Relaxed structures: Mg12W6O29N

A second N atom was put on O sites at different distances from the first, in N-doped Mg2WO5. All runs used one cell of 48 atoms, in which the atoms and the lattice relaxed.

Mg12W6O29N (Cm), spin-polarized, relaxed in HSE06:
{"group": "Cm", "cell": {"a": 10.102, "b": 11.373, "c": 10.042, "beta": 90.06}, "sites": [["Mg", "2a", 0.0179, 0.5, 0.0592], ["Mg", "2a", 0.0189, 0.5, 0.4275], ["Mg", "2a", 0.3039, 0.5, 0.9441], ["Mg", "2a", 0.3144, 0.5, 0.5532], ["Mg", "4b", 0.0247, 0.1646, 0.0553], ["Mg", "4b", 0.0277, 0.1653, 0.4442], ["Mg", "4b", 0.3104, 0.1694, 0.9411], ["Mg", "4b", 0.3129, 0.1697, 0.5572], ["N", "2a", 0.1303, 0.5, 0.6442], ["O", "2a", 0.1185, 0.5, 0.8753], ["O", "2a", 0.2062, 0.5, 0.125], ["O", "2a", 0.2086, 0.5, 0.3786], ["O", "2a", 0.3666, 0, 0.9135], ["O", "2a", 0.38, 0, 0.5873], ["O", "2a", 0.3884, 0, 0.2494], ["O", "2a", 0.4622, 0.5, 0.0998], ["O", "2a", 0.4639, 0.5, 0.4004], ["O", "2a", 0.4641, 0.5, 0.7474], ["O", "4b", 0.1229, 0.1733, 0.8757], ["O", "4b", 0.1257, 0.1708, 0.6263], ["O", "4b", 0.2106, 0.1627, 0.1246], ["O", "4b", 0.2134, 0.1613, 0.3769], ["O", "4b", 0.3701, 0.3336, 0.2497], ["O", "4b", 0.3704, 0.3382, 0.9038], ["O", "4b", 0.3742, 0.3351, 0.5935], ["O", "4b", 0.4391, 0.1683, 0.7522], ["O", "4b", 0.4644, 0.1703, 0.0968], ["O", "4b", 0.4669, 0.17, 0.4006], ["W", "2a", 0.3381, 0.5, 0.2497], ["W", "2a", 0.4826, 0, 0.7518], ["W", "4b", 0.3422, 0.1675, 0.2488], ["W", "4b", 0.4922, 0.3327, 0.7499]]}

Mg12W6O29N (Cm), spin-polarized, relaxed in PBEsol:
{"group": "Cm", "cell": {"a": 10.112, "b": 11.423, "c": 10.025, "beta": 90.05}, "sites": [["Mg", "2a", 0.0189, 0.5, 0.0597], ["Mg", "2a", 0.0198, 0.5, 0.4316], ["Mg", "2a", 0.3051, 0.5, 0.9434], ["Mg", "2a", 0.3131, 0.5, 0.5549], ["Mg", "4b", 0.0254, 0.1646, 0.0555], ["Mg", "4b", 0.0269, 0.1656, 0.4437], ["Mg", "4b", 0.3111, 0.1689, 0.9408], ["Mg", "4b", 0.3115, 0.1703, 0.5569], ["N", "2a", 0.1289, 0.5, 0.6441], ["O", "2a", 0.1198, 0.5, 0.8732], ["O", "2a", 0.2068, 0.5, 0.1241], ["O", "2a", 0.2084, 0.5, 0.3787], ["O", "2a", 0.3687, 0, 0.9153], ["O", "2a", 0.3738, 0, 0.5868], ["O", "2a", 0.3887, 0, 0.2496], ["O", "2a", 0.4628, 0.5, 0.748], ["O", "2a", 0.4638, 0.5, 0.0987], ["O", "2a", 0.4652, 0.5, 0.4016], ["O", "4b", 0.1235, 0.173, 0.8754], ["O", "4b", 0.125, 0.1711, 0.6254], ["O", "4b", 0.2115, 0.1622, 0.1236], ["O", "4b", 0.2125, 0.1622, 0.3761], ["O", "4b", 0.3697, 0.3376, 0.9054], ["O", "4b", 0.3718, 0.3336, 0.2503], ["O", "4b", 0.3723, 0.3354, 0.5927], ["O", "4b", 0.4382, 0.1682, 0.7514], ["O", "4b", 0.4668, 0.1703, 0.0965], ["O", "4b", 0.4671, 0.1693, 0.4031], ["W", "2a", 0.3401, 0.5, 0.25], ["W", "2a", 0.4802, 0, 0.749], ["W", "4b", 0.3442, 0.1673, 0.2489], ["W", "4b", 0.4904, 0.3326, 0.7499]]}

Mg12W6O29N (Cm), spin-polarized, relaxed in r2SCAN:
{"group": "Cm", "cell": {"a": 10.065, "b": 11.425, "c": 10.022, "beta": 90.12}, "sites": [["Mg", "2a", 0.0191, 0.5, 0.0592], ["Mg", "2a", 0.0207, 0.5, 0.4301], ["Mg", "2a", 0.305, 0.5, 0.9428], ["Mg", "2a", 0.3144, 0.5, 0.554], ["Mg", "4b", 0.0246, 0.1652, 0.0563], ["Mg", "4b", 0.0272, 0.1657, 0.4434], ["Mg", "4b", 0.3099, 0.1688, 0.941], ["Mg", "4b", 0.3118, 0.1696, 0.5577], ["N", "2a", 0.1287, 0.5, 0.6426], ["O", "2a", 0.1186, 0.5, 0.8746], ["O", "2a", 0.2078, 0.5, 0.1242], ["O", "2a", 0.21, 0.5, 0.378], ["O", "2a", 0.3657, 0, 0.9146], ["O", "2a", 0.3759, 0, 0.5861], ["O", "2a", 0.3895, 0, 0.2497], ["O", "2a", 0.4582, 0.5, 0.7482], ["O", "2a", 0.4648, 0.5, 0.0975], ["O", "2a", 0.4665, 0.5, 0.4023], ["O", "4b", 0.122, 0.1727, 0.876], ["O", "4b", 0.1245, 0.1697, 0.626], ["O", "4b", 0.2114, 0.1636, 0.1244], ["O", "4b", 0.2135, 0.163, 0.3768], ["O", "4b", 0.3682, 0.3372, 0.9056], ["O", "4b", 0.3716, 0.3348, 0.5919], ["O", "4b", 0.376, 0.3336, 0.2498], ["O", "4b", 0.4365, 0.1682, 0.7516], ["O", "4b", 0.4667, 0.1695, 0.0956], ["O", "4b", 0.4686, 0.1691, 0.4029], ["W", "2a", 0.3416, 0.5, 0.2494], ["W", "2a", 0.4802, 0, 0.7507], ["W", "4b", 0.3448, 0.1674, 0.2491], ["W", "4b", 0.4892, 0.3327, 0.75]]}

Mg6W3O14N (Cm), close pair, relaxed in HSE06:
{"group": "Cm", "cell": {"a": 10.127, "b": 11.373, "c": 10.051, "beta": 90.0}, "sites": [["Mg", "2a", 0.0111, 0.5, 0.0766], ["Mg", "2a", 0.0111, 0.5, 0.4233], ["Mg", "2a", 0.3107, 0.5, 0.5555], ["Mg", "2a", 0.3107, 0.5, 0.9445], ["Mg", "4b", 0.0271, 0.163, 0.4463], ["Mg", "4b", 0.0271, 0.163, 0.0537], ["Mg", "4b", 0.3138, 0.17, 0.5583], ["Mg", "4b", 0.3138, 0.1699, 0.9417], ["N", "2a", 0.1463, 0.5, 0.821], ["N", "2a", 0.1463, 0.5, 0.6791], ["O", "2a", 0.2018, 0.5, 0.1178], ["O", "2a", 0.2019, 0.5, 0.3822], ["O", "2a", 0.3823, 0, 0.5774], ["O", "2a", 0.3823, 0, 0.9225], ["O", "2a", 0.391, 0, 0.25], ["O", "2a", 0.4587, 0.5, 0.1046], ["O", "2a", 0.4587, 0.5, 0.3954], ["O", "2a", 0.4686, 0.5, 0.75], ["O", "4b", 0.1257, 0.1743, 0.6259], ["O", "4b", 0.1257, 0.1743, 0.874], ["O", "4b", 0.2115, 0.1567, 0.3777], ["O", "4b", 0.2115, 0.1566, 0.1223], ["O", "4b", 0.3535, 0.3341, 0.25], ["O", "4b", 0.3753, 0.3379, 0.5929], ["O", "4b", 0.3753, 0.3379, 0.9071], ["O", "4b", 0.4319, 0.1698, 0.75], ["O", "4b", 0.4656, 0.1741, 0.1021], ["O", "4b", 0.4657, 0.1741, 0.3979], ["W", "2a", 0.3294, 0.5, 0.25], ["W", "2a", 0.4788, 0, 0.75], ["W", "4b", 0.3391, 0.1689, 0.25], ["W", "4b", 0.4928, 0.3317, 0.75]]}

Mg6W3O14N (Cm), middle pair, relaxed in HSE06:
{"group": "Cm", "cell": {"a": 10.167, "b": 11.398, "c": 10.066, "beta": 90.36}, "sites": [["Mg", "2a", 0.1696, 0, 0.585], ["Mg", "2a", 0.1802, 0, 0.9214], ["Mg", "2a", 0.4803, 0, 0.4396], ["Mg", "2a", 0.4834, 0, 0.0452], ["Mg", "4b", 0.1914, 0.3374, 0.5578], ["Mg", "4b", 0.1928, 0.3415, 0.9434], ["Mg", "4b", 0.4767, 0.3239, 0.4494], ["Mg", "4b", 0.4817, 0.3287, 0.0582], ["N", "2a", 0.315, 0, 0.3016], ["N", "2a", 0.3642, 0, 0.6118], ["O", "2a", 0.0488, 0, 0.4145], ["O", "2a", 0.0536, 0, 0.0833], ["O", "2a", 0.0557, 0, 0.7535], ["O", "2a", 0.1265, 0.5, 0.9053], ["O", "2a", 0.127, 0.5, 0.6018], ["O", "2a", 0.1415, 0.5, 0.2546], ["O", "2a", 0.3129, 0, 0.1576], ["O", "2a", 0.369, 0, 0.8826], ["O", "4b", 0.0234, 0.3327, 0.7488], ["O", "4b", 0.041, 0.3372, 0.1002], ["O", "4b", 0.0422, 0.3367, 0.4031], ["O", "4b", 0.1092, 0.1671, 0.2484], ["O", "4b", 0.1257, 0.1726, 0.599], ["O", "4b", 0.1312, 0.1742, 0.9017], ["O", "4b", 0.293, 0.324, 0.3777], ["O", "4b", 0.2943, 0.3291, 0.1273], ["O", "4b", 0.3752, 0.3431, 0.6263], ["O", "4b", 0.3782, 0.3402, 0.8804], ["W", "2a", 0.1421, 0, 0.2546], ["W", "2a", 0.4842, 0, 0.7374], ["W", "4b", 0.004, 0.1715, 0.7533], ["W", "4b", 0.1631, 0.3333, 0.2502]]}

Mg6W3O14N (Cm), middle pair, relaxed in PBEsol:
{"group": "Cm", "cell": {"a": 10.18, "b": 11.435, "c": 10.058, "beta": 90.3}, "sites": [["Mg", "2a", 0.1707, 0, 0.5835], ["Mg", "2a", 0.1806, 0, 0.922], ["Mg", "2a", 0.4789, 0, 0.4404], ["Mg", "2a", 0.4834, 0, 0.0461], ["Mg", "4b", 0.1919, 0.3375, 0.5577], ["Mg", "4b", 0.1928, 0.3411, 0.9431], ["Mg", "4b", 0.4767, 0.3244, 0.4489], ["Mg", "4b", 0.4812, 0.329, 0.058], ["N", "2a", 0.3148, 0, 0.3037], ["N", "2a", 0.3643, 0, 0.6122], ["O", "2a", 0.0465, 0, 0.4156], ["O", "2a", 0.0521, 0, 0.0824], ["O", "2a", 0.0564, 0, 0.7532], ["O", "2a", 0.1271, 0.5, 0.9053], ["O", "2a", 0.1284, 0.5, 0.6014], ["O", "2a", 0.1413, 0.5, 0.2536], ["O", "2a", 0.3119, 0, 0.1578], ["O", "2a", 0.3693, 0, 0.8836], ["O", "4b", 0.0244, 0.333, 0.749], ["O", "4b", 0.0394, 0.337, 0.0992], ["O", "4b", 0.041, 0.337, 0.404], ["O", "4b", 0.1083, 0.167, 0.249], ["O", "4b", 0.1271, 0.1727, 0.5977], ["O", "4b", 0.1325, 0.1739, 0.9029], ["O", "4b", 0.2931, 0.3239, 0.3777], ["O", "4b", 0.2941, 0.3282, 0.1265], ["O", "4b", 0.3754, 0.3434, 0.626], ["O", "4b", 0.3782, 0.3405, 0.8802], ["W", "2a", 0.1405, 0, 0.2547], ["W", "2a", 0.4865, 0, 0.7382], ["W", "4b", 0.006, 0.1711, 0.753], ["W", "4b", 0.1615, 0.3333, 0.2502]]}

Mg6W3O14N (Cm), middle pair, relaxed in r2SCAN:
{"group": "Cm", "cell": {"a": 10.134, "b": 11.443, "c": 10.045, "beta": 90.41}, "sites": [["Mg", "2a", 0.1712, 0, 0.5845], ["Mg", "2a", 0.1815, 0, 0.9241], ["Mg", "2a", 0.4811, 0, 0.4382], ["Mg", "2a", 0.4836, 0, 0.0457], ["Mg", "4b", 0.1916, 0.3369, 0.5587], ["Mg", "4b", 0.1924, 0.3409, 0.9425], ["Mg", "4b", 0.4767, 0.3251, 0.4487], ["Mg", "4b", 0.4802, 0.329, 0.0587], ["N", "2a", 0.3147, 0, 0.3011], ["N", "2a", 0.3662, 0, 0.6106], ["O", "2a", 0.0469, 0, 0.4158], ["O", "2a", 0.0497, 0, 0.0828], ["O", "2a", 0.0571, 0, 0.754], ["O", "2a", 0.1287, 0.5, 0.9072], ["O", "2a", 0.1302, 0.5, 0.5999], ["O", "2a", 0.1367, 0.5, 0.2549], ["O", "2a", 0.3102, 0, 0.1538], ["O", "2a", 0.3701, 0, 0.882], ["O", "4b", 0.0296, 0.3331, 0.7489], ["O", "4b", 0.038, 0.3368, 0.099], ["O", "4b", 0.0401, 0.336, 0.4048], ["O", "4b", 0.1062, 0.1669, 0.2489], ["O", "4b", 0.1282, 0.1717, 0.5979], ["O", "4b", 0.133, 0.1732, 0.9043], ["O", "4b", 0.2923, 0.3246, 0.3779], ["O", "4b", 0.2928, 0.3294, 0.1268], ["O", "4b", 0.3761, 0.3421, 0.6261], ["O", "4b", 0.3784, 0.3384, 0.8801], ["W", "2a", 0.1398, 0, 0.2542], ["W", "2a", 0.4876, 0, 0.737], ["W", "4b", 0.0068, 0.1714, 0.7534], ["W", "4b", 0.1601, 0.3333, 0.2504]]}

Mg6W3O14N (P1), far pair, spin-polarized, relaxed in HSE06:
48
Lattice="5.7267 -5.0659 0.0103 -5.6993 -5.0349 0.0167 0.0056 0.0268 -10.0739" pbc="T T T"
Mg 0.038 -8.634 -9.493
Mg -1.926 -3.558 -9.477
Mg 1.947 -3.531 -9.491
O -1.831 -8.011 -9.091
O 1.903 -8.011 -9.075
O -0.014 -3.015 -9.087
O -1.889 -5.435 -8.774
O 1.876 -5.413 -8.831
O 0.058 -0.391 -8.812
O -1.891 -1.934 -7.702
O 0.053 -7.053 -7.554
W -1.756 -6.777 -7.552
W 2.044 -6.737 -7.584
O 1.973 -2.192 -7.612
W 0.14 -1.786 -7.61
O 1.966 -5.456 -6.26
O -1.969 -5.532 -6.222
O 0.066 -0.605 -6.196
O 1.921 -8.038 -6.065
N -0.093 -3.108 -6.12
O -1.811 -8.078 -6.036
Mg 1.966 -3.548 -5.753
Mg 0.05 -8.738 -5.582
Mg -1.999 -3.678 -5.519
Mg 1.915 -6.525 -4.527
Mg -1.848 -6.535 -4.432
Mg -0.055 -1.461 -4.323
O 1.897 -2.165 -4.153
O 0.055 -7.139 -4.063
O -1.951 -2.097 -4.058
O -0.019 -9.66 -3.732
O -1.905 -4.646 -3.7
N 1.894 -4.68 -3.583
W -0.015 -8.301 -2.485
O 1.914 -8.047 -2.46
O -1.883 -7.789 -2.492
W -1.93 -3.28 -2.474
W 1.888 -3.195 -2.495
O -0.026 -2.737 -2.491
O 1.926 -4.568 -1.262
O -0.075 -9.635 -1.235
O -1.829 -4.586 -1.202
O 0.048 -7.076 -0.96
O -1.943 -2.037 -0.94
O 1.9 -2.018 -0.865
Mg 1.912 -6.446 -0.558
Mg -0.027 -1.419 -0.591
Mg -1.871 -6.476 -0.548

Mg6W3O14N (P1), far pair, spin-polarized, relaxed in PBEsol:
48
Lattice="5.7549 -5.0655 0.0108 -5.7218 -5.0281 0.017 0.0054 0.0276 -10.0592" pbc="T T T"
Mg 0.039 -8.639 -9.467
Mg -1.941 -3.563 -9.465
Mg 1.964 -3.543 -9.48
O -1.836 -8.03 -9.085
O 1.912 -8.027 -9.078
O -0.011 -3.053 -9.085
O -1.9 -5.44 -8.772
O 1.894 -5.42 -8.834
O 0.068 -0.404 -8.789
O -1.897 -1.978 -7.688
W 2.049 -6.759 -7.576
O 1.99 -2.209 -7.6
W 0.135 -1.836 -7.599
O 0.061 -7.077 -7.546
W -1.767 -6.794 -7.542
O 1.969 -5.442 -6.264
O -1.945 -5.503 -6.227
O 0.047 -0.589 -6.203
O -1.822 -8.065 -5.996
O 1.93 -8.04 -6.041
N -0.077 -3.049 -6.049
Mg 1.973 -3.542 -5.705
Mg 0.051 -8.723 -5.572
Mg -1.999 -3.648 -5.517
Mg 1.92 -6.5 -4.512
Mg -1.836 -6.508 -4.429
Mg -0.063 -1.462 -4.328
O 0.062 -7.116 -4.061
O 1.919 -2.09 -4.146
O -1.976 -2.062 -4.048
O -0.013 -9.652 -3.73
O -1.898 -4.627 -3.708
N 1.896 -4.654 -3.592
W -0.012 -8.282 -2.477
O -1.887 -7.777 -2.488
W -1.937 -3.256 -2.469
W 1.898 -3.164 -2.519
O -0.026 -2.725 -2.497
O 1.924 -8.035 -2.438
O 1.942 -4.582 -1.289
O -0.073 -9.636 -1.226
O -1.845 -4.592 -1.206
O 0.046 -7.062 -0.94
O -1.939 -2.03 -0.915
O 1.907 -2.038 -0.845
Mg -1.879 -6.482 -0.551
Mg 1.927 -6.459 -0.572
Mg -0.018 -1.422 -0.586

Mg6W3O14N (P1), far pair, spin-polarized, relaxed in r2SCAN:
48
Lattice="5.7549 -5.0485 0.0098 -5.7235 -5.0134 0.0161 0.0055 0.0256 -10.0564" pbc="T T T"
Mg 0.036 -8.6 -9.466
Mg -1.929 -3.545 -9.452
Mg 1.956 -3.53 -9.477
O -1.848 -8.003 -9.091
O 1.917 -8.007 -9.086
O -0.004 -3.026 -9.088
O -1.881 -5.422 -8.759
O 1.877 -5.408 -8.824
O 0.058 -0.395 -8.794
O -1.899 -1.971 -7.697
W 2.055 -6.745 -7.577
O 1.987 -2.206 -7.592
W 0.144 -1.809 -7.594
O 0.057 -7.097 -7.544
W -1.761 -6.78 -7.538
O 1.969 -5.444 -6.259
O -1.956 -5.51 -6.214
O 0.055 -0.599 -6.189
N -0.087 -3.102 -6.084
O -1.826 -8.063 -6.002
O 1.937 -8.03 -6.039
Mg 1.973 -3.545 -5.726
Mg 0.053 -8.698 -5.584
Mg -2.002 -3.661 -5.51
Mg 1.927 -6.499 -4.515
Mg -1.855 -6.503 -4.419
Mg -0.055 -1.447 -4.318
O 1.905 -2.12 -4.156
O 0.056 -7.087 -4.071
O -1.956 -2.066 -4.063
O -0.004 -9.612 -3.73
O -1.927 -4.62 -3.695
N 1.906 -4.648 -3.594
W -0.015 -8.241 -2.481
O -1.891 -7.731 -2.494
W -1.94 -3.24 -2.466
W 1.896 -3.161 -2.5
O -0.025 -2.709 -2.489
O 1.924 -7.964 -2.446
O 1.943 -4.553 -1.267
O -0.069 -9.59 -1.23
O -1.845 -4.561 -1.196
O 0.04 -7.026 -0.94
O -1.94 -2.007 -0.92
O 1.908 -2.001 -0.852
Mg 1.924 -6.434 -0.572
Mg -0.019 -1.406 -0.587
Mg -1.883 -6.449 -0.549
